Relaxed structures: AgCrS2

In AgCrS2, every S atom was replaced by O, Se or Te. Each began in the structure of AgCrS2, and the atoms and the lattice relaxed within its symmetry.

AgCrO2 (R3m), spin-polarized, not the ground state, unstable to distortion according to a learned potential, relaxed in PBEsol (VASP):
{"group": "R3m", "cell": {"a": 2.934, "c": 18.352}, "sites": [["Ag", "3a", 0, 0, 0.161], ["Cr", "3a", 0, 0, 0.9991], ["O", "3a", 0, 0, 0.2791], ["O", "3a", 0, 0, 0.7222]]}

AgCrSe2 (R3m), spin-polarized, relaxed in PBEsol (VASP):
{"group": "R3m", "cell": {"a": 3.683, "c": 20.681}, "sites": [["Ag", "3a", 0, 0, 0.8486], ["Cr", "3a", 0, 0, 0.9982], ["Se", "3a", 0, 0, 0.2643], ["Se", "3a", 0, 0, 0.7276]]}

AgCrTe2 (R3m), spin-polarized, relaxed in PBEsol (VASP):
{"group": "R3m", "cell": {"a": 4.037, "c": 21.239}, "sites": [["Ag", "3a", 0, 0, 0.1468], ["Cr", "3a", 0, 0, 0.0035], ["Te", "3a", 0, 0, 0.2721], ["Te", "3a", 0, 0, 0.7389]]}

AgCrSe2 (R3m), held on the lattice of AgCrS2, spin-polarized, relaxed in PBEsol (VASP):
{"group": "R3m", "cell": {"a": 3.475, "c": 19.991}, "sites": [["Ag", "3a", 0, 0, 0.848], ["Cr", "3a", 0, 0, 0.9981], ["Se", "3a", 0, 0, 0.2629], ["Se", "3a", 0, 0, 0.7296]]}
